Relaxed structures: GaTaO4

Films of GaTaO4 with (010) faces were cut to different thicknesses. Each has the bulk's composition, and bare surfaces. Indices refer to the conventional cell of the ordered crystal (Pmc21). The in-plane lattice was held at the bulk's, and all atoms relaxed.

The (010) surface of GaTaO4 (Pmc21), 5.0 Å film, relaxed in PBE (Quantum ESPRESSO):
12
Lattice="3.034 0 0 0 9.9865 0 0 0 17.1495" pbc="T T F"
O 0 3.359 5.933
O 1.517 5.705 6.933
Ta 1.517 3.704 7.075
O 1.517 1.904 7.967
Ga 0 6.117 8.183
O 0 4.177 8.45
O 0 9.171 8.699
Ga 0 1.124 8.966
O 1.517 6.897 9.182
Ta 1.517 8.697 10.075
O 1.517 0.712 10.217
O 0 8.352 11.217

The (010) surface of GaTaO4 (Pmc21), 10.0 Å film, relaxed in PBE (Quantum ESPRESSO):
24
Lattice="3.034 0 0 0 9.9865 0 0 0 22.1646" pbc="T T F"
O 1.517 5.322 6.474
O 0 2.75 6.56
Ta 1.517 3.541 7.465
Ga 0 6.17 7.453
O 1.517 7.244 8.135
O 0 4.541 8.489
O 0 9.483 8.565
O 1.517 2.326 9.035
Ta 1.517 8.719 9.497
Ga 0 1.599 10.087
O 1.517 0.4 10.605
O 0 7.825 10.579
O 0 2.831 11.586
O 1.517 5.394 11.559
Ga 0 6.592 12.077
Ta 1.517 3.725 12.667
O 1.517 7.32 13.129
O 0 4.489 13.6
O 0 9.534 13.675
O 1.517 2.251 14.029
Ga 0 1.177 14.711
Ta 1.517 8.534 14.7
O 0 7.743 15.604
O 1.517 0.329 15.69

The (010) surface of GaTaO4 (Pmc21), 15.0 Å film, relaxed in PBE (Quantum ESPRESSO):
36
Lattice="3.034 0 0 0 9.9865 0 0 0 27.1796" pbc="T T F"
O 1.517 5.255 6.463
O 0 2.693 6.648
Ga 0 6.137 7.402
Ta 1.517 3.51 7.529
O 1.517 7.245 8.042
O 0 4.552 8.509
O 0 9.49 8.519
O 1.517 2.338 9.128
Ta 1.517 8.698 9.425
Ga 0 1.568 10.155
O 0 7.777 10.484
O 1.517 0.341 10.606
O 1.517 5.345 11.521
O 0 2.771 11.674
Ga 0 6.529 11.98
Ta 1.517 3.707 12.722
O 1.517 7.361 13.007
O 0 4.562 13.576
O 0 9.556 13.604
O 1.517 2.368 14.173
Ta 1.517 8.7 14.457
Ga 0 1.536 15.2
O 0 7.764 15.506
O 1.517 0.352 15.659
O 1.517 5.334 16.574
O 0 2.783 16.695
Ga 0 6.561 17.024
Ta 1.517 3.704 17.755
O 1.517 7.331 18.052
O 0 4.497 18.661
O 0 9.545 18.671
O 1.517 2.252 19.137
Ta 1.517 8.504 19.651
Ga 0 1.144 19.778
O 0 7.686 20.532
O 1.517 0.261 20.717
